Relaxed structures: MgCuP

In MgCuP, one Cu atom in 8 was replaced by Ni, Cd or Pb. All runs used one cell of 24 atoms, in which the atoms and the lattice relaxed.

Ni substituting for Cu in MgCuP (Pnma), 1 in 8, relaxed in r2SCAN (VASP):
24
Lattice="-6.4988 3.7774 -0.0222 6.4988 3.7774 0.0222 -0.0244 -3.7774 -7.0604" pbc="T T T"
Cu -0.868 -0.955 -6.607
Cu -0.868 2.843 -6.607
P 1.576 -0.938 -6.211
P 1.576 2.826 -6.211
Mg -3.076 0.944 -5.77
Mg 3.461 0.944 -5.782
Mg 0.192 0.944 -4.792
Mg 0.179 4.722 -4.782
P -1.683 -0.918 -4.36
P -1.683 2.807 -4.36
Cu -4.096 2.837 -3.99
Cu 2.403 2.829 -3.968
Ni -2.473 0.944 -3.13
Cu 4.09 0.944 -3.087
P 1.66 0.944 -2.663
P 1.68 4.722 -2.68
Mg -0.223 -0.93 -2.254
Mg -0.223 2.819 -2.254
Mg -3.435 2.811 -1.31
Mg 3.063 2.855 -1.288
P -1.603 0.944 -0.901
P -1.595 4.722 -0.846
Cu 0.833 4.722 -0.451
Cu 0.82 0.944 -0.422

Ni substituting for Cu in MgCuP (Pnma), 1 in 8, relaxed in PBE (GPAW):
24
Lattice="-6.5501 3.8121 -0.0214 6.5501 3.8121 0.0214 -0.0235 -3.8121 -7.1419" pbc="T T T"
Cu -0.883 -0.963 -6.682
Cu -0.882 2.869 -6.682
P 1.592 -0.946 -6.278
P 1.592 2.852 -6.278
Mg 3.497 0.953 -5.856
Mg -3.096 0.953 -5.844
Mg 0.2 0.953 -4.842
Mg 0.184 4.765 -4.831
P -1.694 -0.921 -4.413
P -1.694 2.828 -4.413
Cu -4.136 2.865 -4.037
Cu 2.414 2.853 -4.016
Ni -2.491 0.953 -3.162
Cu 4.132 0.953 -3.123
P 1.671 0.953 -2.687
P 1.696 4.765 -2.705
Mg -0.227 -0.938 -2.285
Mg -0.227 2.844 -2.285
Mg -3.466 2.838 -1.318
Mg 3.084 2.88 -1.297
P -1.618 0.953 -0.92
P -1.61 4.765 -0.862
Cu 0.847 4.765 -0.457
Cu 0.835 0.953 -0.427

Cd substituting for Cu in MgCuP (Pnma), 1 in 8, relaxed in r2SCAN (VASP):
24
Lattice="-6.5316 3.8433 0.0681 6.5316 3.8433 -0.0681 0.0741 -3.8433 -7.2995" pbc="T T T"
Cu -0.714 -0.939 -6.848
Cu -0.714 2.861 -6.848
P 1.683 -0.961 -6.415
P 1.683 2.883 -6.415
Mg -2.974 0.961 -6.04
Mg 3.533 0.961 -6.04
Mg 0.287 0.961 -4.991
Mg 0.355 4.804 -4.985
P -1.554 -1.046 -4.597
P -1.554 2.968 -4.597
Cu 2.508 2.78 -4.193
Cu -4.024 2.985 -4.125
Cd -2.397 0.961 -3.157
Cu 4.063 0.961 -3.196
P 1.636 0.961 -2.778
P 1.582 4.804 -2.692
Mg -0.207 -1 -2.322
Mg -0.207 2.922 -2.322
Mg 2.991 2.825 -1.295
Mg -3.54 2.94 -1.227
P -1.626 4.804 -0.881
P -1.563 0.961 -0.739
Cu 0.841 0.961 -0.473
Cu 0.801 4.804 -0.417

Cd substituting for Cu in MgCuP (Pnma), 1 in 8, relaxed in PBE (GPAW):
24
Lattice="-6.5898 3.8834 0.045 6.5898 3.8834 -0.045 0.0484 -3.8834 -7.3533" pbc="T T T"
Cu -0.748 -0.94 -6.906
Cu -0.748 2.882 -6.906
P 1.678 -0.975 -6.455
P 1.678 2.917 -6.455
Mg -3.024 0.971 -6.089
Mg 3.516 0.971 -6.055
Mg 0.272 0.971 -5.026
Mg 0.325 4.854 -5.032
P -1.593 -1.058 -4.637
P -1.593 3 -4.637
Cu 2.472 2.847 -4.179
Cu -4.118 2.978 -4.134
Cd -2.39 0.971 -3.183
Cu 4.097 0.971 -3.219
P 1.638 0.971 -2.792
P 1.603 4.854 -2.741
Mg -0.21 -1.015 -2.353
Mg -0.21 2.957 -2.353
Mg 3.034 2.854 -1.289
Mg -3.556 2.971 -1.244
P -1.633 4.854 -0.902
P -1.593 0.971 -0.735
Cu 0.844 0.971 -0.483
Cu 0.839 4.854 -0.436

Pb substituting for Cu in MgCuP (Pnma), 1 in 8, relaxed in r2SCAN (VASP):
24
Lattice="-6.7463 3.8665 0.3473 6.7463 3.8665 -0.3473 0.381 -3.8665 -7.435" pbc="T T T"
Cu -0.447 -1.001 -6.972
Cu -0.447 2.934 -6.972
P 2.054 -0.941 -6.598
P 2.054 2.874 -6.598
Mg 4.127 0.967 -6.498
Mg -2.715 0.967 -6.027
Mg 0.406 0.967 -5.083
Mg 0.636 4.833 -4.919
P -1.273 -1.079 -4.743
P -1.273 3.012 -4.743
Cu 3.033 -0.48 -4.528
Cu 3.033 2.413 -4.528
Cu 4.808 0.967 -3.522
Pb -3.012 0.967 -3.12
P 1.847 0.967 -3.02
Mg -0.179 -0.854 -2.356
Mg -0.179 2.787 -2.356
P 1.329 4.833 -2.368
Mg 2.991 2.714 -1.47
Mg -3.755 3.086 -1.123
P -1.483 0.967 -0.833
P -1.733 4.833 -0.807
Cu 0.877 0.967 -0.182
Cu 0.617 4.833 -0.201

Pb substituting for Cu in MgCuP (Pnma), 1 in 8, relaxed in PBE (GPAW):
24
Lattice="-6.7872 3.9028 0.3379 6.7872 3.9028 -0.3379 0.37 -3.9028 -7.4922" pbc="T T T"
Cu -0.464 -1.01 -7.023
Cu -0.464 2.961 -7.023
P 2.054 -0.956 -6.637
P 2.054 2.907 -6.637
Mg 4.116 0.976 -6.538
Mg -2.755 0.976 -6.115
Mg 0.389 0.976 -5.103
Mg 0.65 4.878 -4.98
P -1.299 -1.092 -4.776
P -1.299 3.044 -4.776
Cu 2.995 -0.471 -4.527
Cu 2.995 2.423 -4.527
Cu 4.85 0.976 -3.549
Pb -2.963 0.976 -3.173
P 1.814 0.976 -2.987
Mg -0.183 -0.881 -2.361
Mg -0.183 2.832 -2.361
P 1.361 4.878 -2.407
Mg 3.018 2.766 -1.472
Mg -3.769 3.088 -1.134
P -1.505 0.976 -0.826
P -1.738 4.878 -0.827
Cu 0.908 0.976 -0.276
Cu 0.644 4.878 -0.207
